Relaxed structures: Nb2O5

Films of Nb2O5 with (010) faces were cut to different thicknesses. Each has the bulk's composition, and bare surfaces. The in-plane lattice was held at the bulk's, and all atoms relaxed.

The (010) surface of Nb2O5 (Pmmn), 6.4 Å film, relaxed in PBEsol (VASP):
7
Lattice="3.9435 0 0 0 3.8172 0 0 0 17.7648" pbc="T T F"
O 3.919 0 6.596
O 1.929 1.909 6.691
Nb 3.726 1.909 7.005
O 3.786 1.909 8.882
Nb 3.726 1.909 10.76
O 1.929 1.909 11.074
O 3.919 0 11.169

The (010) surface of Nb2O5 (Pmmn), 19.3 Å film, relaxed in PBEsol (VASP):
21
Lattice="3.9435 0 0 0 3.8172 0 0 0 30.6593" pbc="T T F"
O 0.078 0 6.622
O 2.027 1.909 6.658
Nb 3.818 1.909 7.002
O 3.857 1.909 8.882
O 1.86 1.909 10.796
Nb 3.65 1.909 10.769
O 3.874 0 11.269
O 3.916 1.909 12.942
Nb 0.198 0 13.439
O 1.989 0 13.408
O 0 0 15.33
Nb 0.198 0 17.22
O 1.989 0 17.251
O 3.916 1.909 17.717
O 3.874 0 19.39
O 1.86 1.909 19.864
Nb 3.65 1.909 19.891
O 3.857 1.909 21.777
Nb 3.818 1.909 23.657
O 0.078 0 24.037
O 2.027 1.909 24.001
